Relaxed structures: CdZn3Se3Te

A uniaxial stress strained CdZn3Se3Te along [010]. Positive strain is tensile. Indices refer to the conventional cell of the ordered crystal (Cm). The atoms and the rest of the lattice relaxed, so that the only stress is the imposed one.

CdZn3Se3Te (Cm), -1.2% uniaxial strain along [010], relaxed in PBEsol (VASP):
{"group": "Cm", "cell": {"a": 15.447, "b": 4.068, "c": 7.194, "beta": 117.65}, "sites": [["Cd", "2a", 0.0125, 0, 0.6665], ["Se", "2a", 0.1812, 0.5, 0.3444], ["Se", "2a", 0.2017, 0, 0.871], ["Se", "2a", 0.4356, 0.5, 0.2593], ["Te", "2a", 0.4272, 0, 0.7732], ["Zn", "2a", 0.2381, 0, 0.5674], ["Zn", "2a", 0.2539, 0.5, 0.0928], ["Zn", "2a", 0.4998, 0, 0.1754]]}

CdZn3Se3Te (Cm), -1.2% uniaxial strain along [010], relaxed in PBE (CP2K):
{"group": "Cm", "cell": {"a": 15.781, "b": 4.156, "c": 7.359, "beta": 117.74}, "sites": [["Cd", "2a", 0.0115, 0, 0.666], ["Se", "2a", 0.1817, 0.5, 0.3449], ["Se", "2a", 0.201, 0, 0.8699], ["Se", "2a", 0.436, 0.5, 0.2598], ["Te", "2a", 0.4274, 0, 0.7742], ["Zn", "2a", 0.0002, 0.5, 0.1761], ["Zn", "2a", 0.238, 0, 0.5677], ["Zn", "2a", 0.2541, 0.5, 0.0914]]}

CdZn3Se3Te (Cm), -2.4% uniaxial strain along [010], relaxed in PBEsol (VASP):
{"group": "Cm", "cell": {"a": 15.489, "b": 4.019, "c": 7.231, "beta": 117.71}, "sites": [["Cd", "2a", 0.0128, 0, 0.6671], ["Se", "2a", 0.181, 0.5, 0.3418], ["Se", "2a", 0.2015, 0, 0.8681], ["Se", "2a", 0.4354, 0.5, 0.262], ["Te", "2a", 0.4269, 0, 0.7758], ["Zn", "2a", 0.0001, 0.5, 0.1762], ["Zn", "2a", 0.2385, 0, 0.5668], ["Zn", "2a", 0.254, 0.5, 0.0922]]}

CdZn3Se3Te (Cm), -2.4% uniaxial strain along [010], relaxed in PBE (CP2K):
{"group": "Cm", "cell": {"a": 15.823, "b": 4.106, "c": 7.393, "beta": 117.81}, "sites": [["Cd", "2a", 0.0122, 0, 0.667], ["Se", "2a", 0.1813, 0.5, 0.3423], ["Se", "2a", 0.2011, 0, 0.8682], ["Se", "2a", 0.436, 0.5, 0.2623], ["Te", "2a", 0.4269, 0, 0.7757], ["Zn", "2a", 0.0001, 0.5, 0.1757], ["Zn", "2a", 0.2379, 0, 0.5668], ["Zn", "2a", 0.2546, 0.5, 0.0921]]}

CdZn3Se3Te (Cm), -3.6% uniaxial strain along [010], relaxed in PBEsol (VASP):
{"group": "Cm", "cell": {"a": 15.53, "b": 3.969, "c": 7.266, "beta": 117.76}, "sites": [["Cd", "2a", 0.0132, 0, 0.6675], ["Se", "2a", 0.1807, 0.5, 0.3394], ["Se", "2a", 0.2013, 0, 0.8656], ["Se", "2a", 0.4351, 0.5, 0.2643], ["Te", "2a", 0.4266, 0, 0.778], ["Zn", "2a", 0.0002, 0.5, 0.1766], ["Zn", "2a", 0.2389, 0, 0.5666], ["Zn", "2a", 0.2541, 0.5, 0.092]]}

CdZn3Se3Te (Cm), -3.6% uniaxial strain along [010], relaxed in PBE (CP2K):
{"group": "Cm", "cell": {"a": 15.864, "b": 4.055, "c": 7.43, "beta": 117.86}, "sites": [["Cd", "2a", 0.0125, 0, 0.6668], ["Se", "2a", 0.1812, 0.5, 0.3407], ["Se", "2a", 0.2008, 0, 0.8658], ["Se", "2a", 0.4357, 0.5, 0.2642], ["Te", "2a", 0.4269, 0, 0.7781], ["Zn", "2a", 0.0002, 0.5, 0.176], ["Zn", "2a", 0.2384, 0, 0.5673], ["Zn", "2a", 0.2544, 0.5, 0.0912]]}

CdZn3Se3Te (Cm), -3.6% uniaxial strain along [010], other dimensions held, relaxed in PBEsol (VASP):
{"group": "Cm", "cell": {"a": 15.405, "b": 3.969, "c": 7.159, "beta": 117.6}, "sites": [["Cd", "2a", 0.0147, 0, 0.6694], ["Se", "2a", 0.1798, 0.5, 0.3396], ["Se", "2a", 0.2025, 0, 0.8689], ["Se", "2a", 0.435, 0.5, 0.2629], ["Te", "2a", 0.426, 0, 0.774], ["Zn", "2a", 0.2381, 0, 0.5655], ["Zn", "2a", 0.2545, 0.5, 0.0947], ["Zn", "2a", 0.4995, 0, 0.175]]}

CdZn3Se3Te (Cm), -3.6% uniaxial strain along [010], other dimensions held, relaxed in PBE (CP2K):
{"group": "Cm", "cell": {"a": 15.741, "b": 4.055, "c": 7.324, "beta": 117.69}, "sites": [["Cd", "2a", 0.013, 0, 0.6677], ["Se", "2a", 0.181, 0.5, 0.3411], ["Se", "2a", 0.2012, 0, 0.8677], ["Se", "2a", 0.4355, 0.5, 0.2624], ["Te", "2a", 0.4264, 0, 0.7757], ["Zn", "2a", 0.0003, 0.5, 0.1762], ["Zn", "2a", 0.2381, 0, 0.5672], ["Zn", "2a", 0.2545, 0.5, 0.0921]]}
